Relaxed structures: Ga3TeS2

A uniaxial stress strained a sheet of Ga3TeS2 in its plane, at right angles to a shortest lattice vector. Positive strain is tensile. The atoms and the rest of the lattice relaxed, so that the only stress is the imposed one.

A sheet of Ga3TeS2, +0.75% uniaxial strain in its plane, at right angles to a shortest lattice vector, relaxed in PBE (GPAW):
12
Lattice="0.0002 3.8122 0 -9.9057 -1.9056 0 0 0 18.0623" pbc="T T F"
Te -2.196 0 6.349
S -8.718 0 6.84
S -5.594 1.906 6.786
Ga -3.407 1.906 7.74
Ga -9.834 1.907 7.807
Ga -6.58 0 7.871
Ga -3.321 1.906 10.213
Ga -6.493 0 10.349
Ga -0.091 0 10.281
S -2.276 0 11.24
S -5.406 1.906 11.347
Te -8.82 0 11.702

A sheet of Ga3TeS2, +1.5% uniaxial strain in its plane, at right angles to a shortest lattice vector, relaxed in PBE (GPAW):
12
Lattice="0.0002 3.8063 0 -9.9794 -1.9027 0 0 0 18.0623" pbc="T T F"
Te -2.21 0 6.358
S -8.78 0 6.846
S -5.632 1.903 6.788
Ga -3.438 1.903 7.741
Ga -9.908 1.904 7.807
Ga -6.631 0 7.869
Ga -3.349 1.903 10.214
Ga -6.542 0 10.348
Ga -0.096 0 10.281
S -2.29 0 11.236
S -5.445 1.903 11.342
Te -8.882 0 11.695

A sheet of Ga3TeS2, +3% uniaxial strain in its plane, at right angles to a shortest lattice vector, relaxed in PBE (GPAW):
12
Lattice="0.0002 3.7957 0 -10.1269 -1.8973 0 0 0 18.0623" pbc="T T F"
Te -2.24 0 6.374
S -5.709 1.898 6.793
S -8.904 0 6.858
Ga -3.5 1.898 7.743
Ga -10.055 1.898 7.809
Ga -6.732 0 7.865
Ga -3.405 1.898 10.216
Ga -6.639 0 10.345
Ga -0.107 0 10.282
S -2.318 0 11.226
S -5.522 1.898 11.333
Te -9.006 0 11.681

A sheet of Ga3TeS2, +3% uniaxial strain in its plane, at right angles to a shortest lattice vector, other dimensions held, relaxed in PBE (GPAW):
12
Lattice="0.0011 3.8127 0 -10.1273 -1.9081 0 0 0 18.0623" pbc="T T F"
Te -2.241 -0.001 6.377
S -5.71 1.905 6.798
S -8.905 -0.002 6.863
Ga -3.498 1.906 7.741
Ga -10.053 1.905 7.81
Ga -6.731 -0.001 7.865
Ga -3.404 1.906 10.215
Ga -6.637 -0.001 10.345
Ga -0.106 0 10.284
S -2.32 -0.001 11.222
S -5.522 1.905 11.329
Te -9.007 -0.002 11.677
